Relaxed structures: NaCrS2

In NaCrS2, every Cr atom was replaced by Ti, V, In or Bi. Each began in the structure of NaCrS2, and the atoms and the lattice relaxed within its symmetry.

NaCrS2 (R-3m), spin-polarized, relaxed in PW91 (GPAW):
{"group": "R-3m", "cell": {"a": 3.588, "c": 19.441}, "sites": [["Cr", "3a", 0, 0, 0], ["Na", "3b", 0, 0, 0.5], ["S", "6c", 0, 0, 0.2674]]}

NaCrS2 (R-3m), spin-polarized, relaxed in vdW-DF-cx (SIESTA):
{"group": "R-3m", "cell": {"a": 3.551, "c": 19.422}, "sites": [["Cr", "3a", 0, 0, 0], ["Na", "3b", 0, 0, 0.5], ["S", "6c", 0, 0, 0.2675]]}

NaBiS2 (R-3m), relaxed in PW91 (GPAW):
{"group": "R-3m", "cell": {"a": 4.068, "c": 20.444}, "sites": [["Bi", "3a", 0, 0, 0], ["Na", "3b", 0, 0, 0.5], ["S", "6c", 0, 0, 0.2542]]}

NaBiS2 (R-3m), relaxed in vdW-DF-cx (SIESTA):
{"group": "R-3m", "cell": {"a": 4.05, "c": 20.315}, "sites": [["Bi", "3a", 0, 0, 0], ["Na", "3b", 0, 0, 0.5], ["S", "6c", 0, 0, 0.2527]]}

NaVS2 (R-3m), held on the lattice of NaCrS2, spin-polarized, relaxed in PBEsol (VASP):
{"group": "R-3m", "cell": {"a": 3.537, "c": 19.236}, "sites": [["Na", "3b", 0, 0, 0.5], ["S", "6c", 0, 0, 0.2653], ["V", "3a", 0, 0, 0]]}
